Relaxed structures: HgZnSe2

The crystal structure of HgZnSe2 was changed from P-3m1 to P-4m2, C2/m or R3m. The composition was held, and the atoms and the lattice relaxed within each structure's symmetry.

HgZnSe2 (P-3m1), unstable to distortion according to a learned potential, relaxed in r2SCAN+D3(BJ) (VASP):
{"group": "P-3m1", "cell": {"a": 4.243, "c": 13.186}, "sites": [["Hg", "2d", "1/3", "2/3", 0.9119], ["Se", "2d", "1/3", "2/3", 0.1512], ["Se", "2d", "1/3", "2/3", 0.6179], ["Zn", "2d", "1/3", "2/3", 0.4213]]}

HgZnSe2 (P-4m2), relaxed in r2SCAN+D3(BJ) (VASP):
{"group": "P-4m2", "cell": {"a": 4.136, "c": 5.975}, "sites": [["Hg", "1a", 0, 0, 0], ["Se", "2g", 0, 0.5, 0.2777], ["Zn", "1c", 0.5, 0.5, 0.5]]}

HgZnSe2 (P-4m2), relaxed in rev-vdW-DF2 (VASP):
{"group": "P-4m2", "cell": {"a": 4.183, "c": 6.032}, "sites": [["Hg", "1a", 0, 0, 0], ["Se", "2g", 0, 0.5, 0.2773], ["Zn", "1c", 0.5, 0.5, 0.5]]}

HgZnSe2 (C2/m), unstable to distortion according to a learned potential, relaxed in rev-vdW-DF2 (VASP):
{"group": "C2/m", "cell": {"a": 5.855, "b": 5.475, "c": 11.043, "beta": 91.18}, "sites": [["Hg", "4i", 0.2425, 0, 0.8715], ["Se", "4i", 0.2431, 0, 0.6063], ["Se", "4i", 0.247, 0.5, 0.8545], ["Zn", "4i", 0.1722, 0.5, 0.6201]]}

HgZnSe2 (R3m), relaxed in r2SCAN+D3(BJ) (VASP):
{"group": "R3m", "cell": {"a": 4.148, "c": 20.608}, "sites": [["Hg", "3a", 0, 0, 0.0033], ["Se", "3a", 0, 0, 0.1309], ["Se", "3a", 0, 0, 0.6168], ["Zn", "3a", 0, 0, 0.499]]}

HgZnSe2 (R3m), relaxed in rev-vdW-DF2 (VASP):
{"group": "R3m", "cell": {"a": 4.196, "c": 20.801}, "sites": [["Hg", "3a", 0, 0, 0.9969], ["Se", "3a", 0, 0, 0.3829], ["Se", "3a", 0, 0, 0.8691], ["Zn", "3a", 0, 0, 0.5011]]}
